Relaxed structures: ZnSnO3

The amount of Cd in ZnSnO3 was varied, by putting it in place of one Sn atom in cells of 70, 40 and 20 atoms. In each cell the atoms and the lattice relaxed.

Cd substituting for Sn in ZnSnO3 (R-3), 7.14% Cd, spin-polarized, relaxed in HSE06:
{"group": "R3", "cell": {"a": 14.02, "c": 14.129}, "sites": [["Cd", "3a", 0, 0, 0.6483], ["O", "9b", 0.0002, 0.3212, 0.4144], ["O", "9b", 0.0118, 0.6681, 0.2531], ["O", "9b", 0.0352, 0.5704, 0.414], ["O", "9b", 0.0372, 0.8851, 0.5818], ["O", "9b", 0.0467, 0.9164, 0.2525], ["O", "9b", 0.0487, 0.5598, 0.08], ["O", "9b", 0.0585, 0.5841, 0.7478], ["O", "9b", 0.0597, 0.9058, 0.9198], ["O", "9b", 0.1316, 0.3681, 0.9191], ["O", "9b", 0.1341, 0.048, 0.7514], ["O", "9b", 0.1416, 0.3928, 0.5863], ["O", "9b", 0.1442, 0.0365, 0.4136], ["O", "9b", 0.1543, 0.0602, 0.0811], ["O", "9b", 0.1546, 0.3821, 0.2532], ["Sn", "3a", 0, 0, 0.3496], ["Sn", "9b", 0.0472, 0.2379, 0.317], ["Sn", "9b", 0.0481, 0.2377, 0.0165], ["Sn", "9b", 0.143, 0.7145, 0.6506], ["Sn", "9b", 0.1431, 0.7146, 0.3496], ["Zn", "3a", 0, 0, 0.1348], ["Zn", "3a", 0, 0, 0.8619], ["Zn", "9b", 0.0468, 0.2393, 0.5313], ["Zn", "9b", 0.0494, 0.2407, 0.8023], ["Zn", "9b", 0.1428, 0.7135, 0.1347], ["Zn", "9b", 0.143, 0.7137, 0.8651]]}

Cd substituting for Sn in ZnSnO3 (R-3), 7.14% Cd, spin-polarized, relaxed in PBEsol:
{"group": "R3", "cell": {"a": 14.05, "c": 14.033}, "sites": [["Cd", "3a", 0, 0, 0.6447], ["O", "9b", 0.001, 0.3216, 0.4158], ["O", "9b", 0.0124, 0.6699, 0.2518], ["O", "9b", 0.0347, 0.5693, 0.4153], ["O", "9b", 0.0365, 0.883, 0.5791], ["O", "9b", 0.0458, 0.9161, 0.2509], ["O", "9b", 0.049, 0.5599, 0.0809], ["O", "9b", 0.0573, 0.5845, 0.7495], ["O", "9b", 0.0602, 0.9068, 0.919], ["O", "9b", 0.1319, 0.3672, 0.9176], ["O", "9b", 0.133, 0.0456, 0.7527], ["O", "9b", 0.1406, 0.3924, 0.585], ["O", "9b", 0.1454, 0.037, 0.4148], ["O", "9b", 0.1541, 0.0612, 0.0829], ["O", "9b", 0.1548, 0.3834, 0.2516], ["Sn", "3a", 0, 0, 0.3509], ["Sn", "9b", 0.0474, 0.2382, 0.3158], ["Sn", "9b", 0.0483, 0.2377, 0.0181], ["Sn", "9b", 0.1426, 0.7145, 0.6494], ["Sn", "9b", 0.1445, 0.7144, 0.351], ["Zn", "3a", 0, 0, 0.1352], ["Zn", "3a", 0, 0, 0.8593], ["Zn", "9b", 0.0474, 0.2385, 0.5317], ["Zn", "9b", 0.0484, 0.24, 0.8026], ["Zn", "9b", 0.1424, 0.7127, 0.1362], ["Zn", "9b", 0.1435, 0.7143, 0.8649]]}

Cd substituting for Sn in ZnSnO3 (R-3), 7.14% Cd, spin-polarized, relaxed in r2SCAN:
{"group": "R3", "cell": {"a": 14.03, "c": 14.072}, "sites": [["Cd", "3a", 0, 0, 0.6454], ["O", "9b", 0.0007, 0.3215, 0.4151], ["O", "9b", 0.0119, 0.6693, 0.2525], ["O", "9b", 0.035, 0.5698, 0.4147], ["O", "9b", 0.0369, 0.8833, 0.5799], ["O", "9b", 0.0463, 0.9163, 0.2516], ["O", "9b", 0.0489, 0.56, 0.0804], ["O", "9b", 0.0578, 0.5842, 0.7488], ["O", "9b", 0.0599, 0.9063, 0.9194], ["O", "9b", 0.1318, 0.3677, 0.9184], ["O", "9b", 0.1338, 0.0466, 0.7522], ["O", "9b", 0.141, 0.3924, 0.5857], ["O", "9b", 0.1449, 0.0369, 0.4142], ["O", "9b", 0.1542, 0.0607, 0.0821], ["O", "9b", 0.1546, 0.3828, 0.2524], ["Sn", "3a", 0, 0, 0.3504], ["Sn", "9b", 0.0473, 0.238, 0.3163], ["Sn", "9b", 0.0482, 0.2377, 0.0174], ["Sn", "9b", 0.1427, 0.7144, 0.65], ["Sn", "9b", 0.144, 0.7145, 0.3505], ["Zn", "3a", 0, 0, 0.1354], ["Zn", "3a", 0, 0, 0.8596], ["Zn", "9b", 0.0472, 0.2389, 0.531], ["Zn", "9b", 0.0488, 0.2402, 0.8029], ["Zn", "9b", 0.1424, 0.713, 0.1361], ["Zn", "9b", 0.1435, 0.7141, 0.8646]]}

Cd substituting for Sn in ZnSnO3 (R-3), 7.14% Cd, spin-polarized, relaxed in r2SCAN+D3(BJ)-ATM:
{"group": "R3", "cell": {"a": 14.009, "c": 14.022}, "sites": [["Cd", "3a", 0, 0, 0.6456], ["O", "9b", 0.0008, 0.3216, 0.4153], ["O", "9b", 0.012, 0.6692, 0.2523], ["O", "9b", 0.0349, 0.5696, 0.4148], ["O", "9b", 0.037, 0.8835, 0.5799], ["O", "9b", 0.0461, 0.9161, 0.2516], ["O", "9b", 0.0488, 0.56, 0.0805], ["O", "9b", 0.0577, 0.5842, 0.7489], ["O", "9b", 0.0599, 0.9065, 0.9193], ["O", "9b", 0.1318, 0.3677, 0.9182], ["O", "9b", 0.1337, 0.0465, 0.7523], ["O", "9b", 0.1409, 0.3924, 0.5855], ["O", "9b", 0.145, 0.0369, 0.4144], ["O", "9b", 0.1541, 0.0608, 0.0823], ["O", "9b", 0.1547, 0.3829, 0.2522], ["Sn", "3a", 0, 0, 0.3506], ["Sn", "9b", 0.0474, 0.2381, 0.3162], ["Sn", "9b", 0.0482, 0.2377, 0.0176], ["Sn", "9b", 0.1428, 0.7145, 0.6497], ["Sn", "9b", 0.1439, 0.7144, 0.3505], ["Zn", "3a", 0, 0, 0.1354], ["Zn", "3a", 0, 0, 0.8597], ["Zn", "9b", 0.0472, 0.2388, 0.5312], ["Zn", "9b", 0.0487, 0.2401, 0.8029], ["Zn", "9b", 0.1425, 0.7129, 0.1359], ["Zn", "9b", 0.1434, 0.7142, 0.8647]]}

Cd substituting for Sn in ZnSnO3 (R-3), 12.5% Cd, spin-polarized, relaxed in HSE06:
{"group": "R3", "cell": {"a": 10.609, "c": 14.137}, "sites": [["Cd", "3a", 0, 0, 0.648], ["O", "9b", 0.0043, 0.846, 0.7511], ["O", "9b", 0.0059, 0.3508, 0.7468], ["O", "9b", 0.0141, 0.8294, 0.0814], ["O", "9b", 0.0163, 0.6783, 0.5871], ["O", "9b", 0.0206, 0.1915, 0.5817], ["O", "9b", 0.1533, 0.0048, 0.2528], ["O", "9b", 0.1638, 0.4838, 0.5866], ["O", "9b", 0.1723, 0.6857, 0.0809], ["Sn", "3a", 0, 0, 0.3499], ["Sn", "9b", 0.0002, 0.4989, 0.6506], ["Sn", "9b", 0.1655, 0.8317, 0.6832], ["Zn", "3a", 0, 0, 0.1346], ["Zn", "3a", 0, 0, 0.8606], ["Zn", "9b", 0.003, 0.5033, 0.8649], ["Zn", "9b", 0.0035, 0.5, 0.1351]]}

Cd substituting for Sn in ZnSnO3 (R-3), 12.5% Cd, spin-polarized, relaxed in PBEsol:
{"group": "R3", "cell": {"a": 10.625, "c": 14.04}, "sites": [["Cd", "3a", 0, 0, 0.6424], ["O", "9b", 0.0052, 0.3503, 0.748], ["O", "9b", 0.0147, 0.6786, 0.586], ["O", "9b", 0.0148, 0.8304, 0.0827], ["O", "9b", 0.0235, 0.1959, 0.5788], ["O", "9b", 0.1525, 0.0041, 0.2515], ["O", "9b", 0.1562, 0.1551, 0.7524], ["O", "9b", 0.1673, 0.4857, 0.5854], ["O", "9b", 0.1712, 0.686, 0.0827], ["Sn", "3a", 0, 0, 0.3512], ["Sn", "9b", 0.001, 0.4988, 0.6497], ["Sn", "9b", 0.002, 0.5032, 0.3517], ["Zn", "3a", 0, 0, 0.1345], ["Zn", "3a", 0, 0, 0.8561], ["Zn", "9b", 0.0019, 0.5008, 0.8657], ["Zn", "9b", 0.0037, 0.5005, 0.1374]]}

Cd substituting for Sn in ZnSnO3 (R-3), 12.5% Cd, spin-polarized, relaxed in r2SCAN:
{"group": "R3", "cell": {"a": 10.614, "c": 14.077}, "sites": [["Cd", "3a", 0, 0, 0.6441], ["O", "9b", 0.0008, 0.844, 0.7519], ["O", "9b", 0.0056, 0.3503, 0.7473], ["O", "9b", 0.0145, 0.8301, 0.0821], ["O", "9b", 0.0151, 0.6782, 0.5866], ["O", "9b", 0.0226, 0.195, 0.5797], ["O", "9b", 0.153, 0.0044, 0.2522], ["O", "9b", 0.1661, 0.4853, 0.586], ["O", "9b", 0.1717, 0.6858, 0.082], ["Sn", "3a", 0, 0, 0.3506], ["Sn", "9b", 0.0007, 0.4987, 0.6502], ["Sn", "9b", 0.001, 0.5026, 0.3509], ["Zn", "3a", 0, 0, 0.1348], ["Zn", "3a", 0, 0, 0.8573], ["Zn", "9b", 0.0023, 0.5018, 0.8652], ["Zn", "9b", 0.0035, 0.5001, 0.1369]]}

Cd substituting for Sn in ZnSnO3 (R-3), 12.5% Cd, spin-polarized, relaxed in r2SCAN+D3(BJ)-ATM:
{"group": "R3", "cell": {"a": 10.596, "c": 14.029}, "sites": [["Cd", "3a", 0, 0, 0.6444], ["O", "9b", 0.0007, 0.8441, 0.752], ["O", "9b", 0.0055, 0.3503, 0.7475], ["O", "9b", 0.0146, 0.8302, 0.0822], ["O", "9b", 0.0152, 0.6784, 0.5863], ["O", "9b", 0.0224, 0.1947, 0.5797], ["O", "9b", 0.1528, 0.0042, 0.252], ["O", "9b", 0.1661, 0.4851, 0.5858], ["O", "9b", 0.1716, 0.6858, 0.0821], ["Sn", "3a", 0, 0, 0.3509], ["Sn", "9b", 0.0007, 0.4988, 0.65], ["Sn", "9b", 0.001, 0.5025, 0.3511], ["Zn", "3a", 0, 0, 0.135], ["Zn", "3a", 0, 0, 0.8574], ["Zn", "9b", 0.0022, 0.5017, 0.865], ["Zn", "9b", 0.0034, 0.5001, 0.137]]}

Cd substituting for Sn in ZnSnO3 (R-3), 25% Cd, spin-polarized, relaxed in HSE06:
20
Lattice="2.6572 4.6024 0 5.3143 0 0 -2.6572 1.5341 -9.4315" pbc="T T T"
Sn 2.657 4.602 -9.198
O -0.767 1.657 -8.301
O 1.606 3.109 -8.301
O 4.476 4.438 -8.301
Zn 2.657 1.534 -7.522
Zn 0 3.068 -6.664
O 1.114 1.576 -5.896
O 3.465 2.85 -5.896
O 0.735 4.779 -5.896
Cd 2.657 4.602 -4.961
Sn 2.657 1.534 -4.468
O 4.44 1.403 -3.506
O 1.879 3.144 -3.506
O 4.309 4.658 -3.506
Zn 5.314 3.068 -2.774
Zn 2.657 4.602 -1.953
O 0.836 1.696 -1.14
O 3.708 3.031 -1.14
O 6.085 4.478 -1.14
Sn 2.657 1.534 -0.247

Cd substituting for Sn in ZnSnO3 (R-3), 25% Cd, spin-polarized, relaxed in PBEsol:
20
Lattice="2.6594 4.6061 0 5.3187 0 0 -2.6594 1.5354 -9.3629" pbc="T T T"
Sn 2.659 4.606 -9.111
O -0.783 1.67 -8.221
O 1.605 3.093 -8.221
O 4.497 4.449 -8.221
Zn 2.659 1.535 -7.407
Zn 0 3.071 -6.602
O 1.133 1.609 -5.878
O 3.486 2.821 -5.878
O 0.7 4.783 -5.878
Cd 2.659 4.606 -4.982
Sn 2.659 1.535 -4.398
O 4.468 1.411 -3.459
O 1.863 3.163 -3.459
O 4.307 4.637 -3.459
Zn 5.319 3.071 -2.756
Zn 2.659 4.606 -1.993
O 0.82 1.691 -1.147
O 3.714 3.05 -1.147
O 6.103 4.471 -1.147
Sn 2.659 1.535 -0.264

Cd substituting for Sn in ZnSnO3 (R-3), 25% Cd, spin-polarized, relaxed in r2SCAN:
20
Lattice="2.6578 4.6034 0 5.3156 0 0 -2.6578 1.5345 -9.3874" pbc="T T T"
Sn 2.658 4.603 -9.145
O -0.777 1.662 -8.251
O 1.607 3.1 -8.251
O 4.486 4.445 -8.251
Zn 2.658 1.534 -7.441
Zn 0 3.069 -6.627
O 1.129 1.604 -5.886
O 3.482 2.824 -5.886
O 0.704 4.779 -5.886
Cd 2.658 4.603 -4.979
Sn 2.658 1.534 -4.423
O 4.454 1.412 -3.475
O 1.866 3.151 -3.475
O 4.312 4.644 -3.475
Zn 5.316 3.069 -2.758
Zn 2.658 4.603 -1.983
O 0.828 1.692 -1.142
O 3.709 3.041 -1.142
O 6.095 4.474 -1.142
Sn 2.658 1.534 -0.255

Cd substituting for Sn in ZnSnO3 (R-3), 25% Cd, spin-polarized, relaxed in r2SCAN+D3(BJ)-ATM:
20
Lattice="2.653 4.5951 0 5.3059 0 0 -2.653 1.5317 -9.3588" pbc="T T T"
Sn 2.653 4.595 -9.114
O -0.776 1.66 -8.224
O 1.603 3.093 -8.224
O 4.479 4.437 -8.224
Zn 2.653 1.532 -7.417
Zn 0 3.063 -6.608
O 1.126 1.601 -5.87
O 3.476 2.819 -5.87
O 0.703 4.77 -5.87
Cd 2.653 4.595 -4.966
Sn 2.653 1.532 -4.407
O 4.447 1.409 -3.464
O 1.862 3.147 -3.464
O 4.303 4.634 -3.464
Zn 5.306 3.063 -2.747
Zn 2.653 4.595 -1.98
O 0.825 1.688 -1.14
O 3.703 3.037 -1.14
O 6.084 4.465 -1.14
Sn 2.653 1.532 -0.257
